Orthorhombic Hf2ZrVTiN5 from first principles

Hf2ZrVTiN5 was derived from Hf2Zr2TiN5 (Immm; itself made from HfN by substitution) by replacing 50% of the Zr by V in an ordered pattern.

Method
PBEsol: plane-wave DFT (GPAW), gave the structure
PET-OMat-S: machine-learned potential, relaxed for itself
LAK: meta-GGA DFT (VASP), at the PBEsol geometry

Computing times, on virtual CPUs of a shared server
Method | k-points | One run
PBEsol (GPAW) | 10×10×10 | 33 min on 8 CPUs
LAK (VASP) | 10×10×10 | not given
PET-OMat-S | n/a | under 1 s on 1 CPU
One run is the wall time to compute the 10-atom cell from scratch, at fixed geometry with those k-points, plus any analysis of its bands, orbitals and charges, which differs between methods.

The spins were started parallel, and another order may lie lower.

Structure
{"space_group": "Imm2 (No. 44)", "abc_angstrom": [3.107, 4.42, 15.452], "angles": [90, 90, 90], "sites": [["N", "2b", 0.5, 0, 0.3036], ["N", "2b", 0, 0.5, 0.2019], ["N", "2b", 0.5, 0, 0.0962], ["N", "2b", 0.5, 0, 0.4922], ["N", "2b", 0, 0.5, 0.4056], ["Ti", "2a", 0, 0, 0.9976], ["V", "2a", 0, 0, 0.4025], ["Zr", "2a", 0, 0, 0.5935], ["Hf", "2a", 0, 0, 0.807], ["Hf", "2a", 0, 0, 0.2]]}

Properties
Property | Method and value
Formation energy (eV/atom) | PBEsol gives −1.709, PET-OMat-S gives −1.617
Spin moment per atom (μB) | PBEsol gives 0.10, LAK gives 0.02
Volume per atom (Å³) | PBEsol gives 10.61, PET-OMat-S gives 10.91
Bulk modulus (GPa) | PET-OMat-S gives 242

It has no band gap in PBEsol. Local-orbital PBE in the program CP2K has no result, as it didn't converge within the allowed steps.

Stability
At 0 K, PET-OMat-S finds it unstable, with imaginary vibration in a supercell of 80 atoms (down to 36i cm⁻¹). Its PBEsol energy of mixing from Hf2Zr2TiN5 and Hf2V2TiN5 in the Immm structure is +6 meV/atom.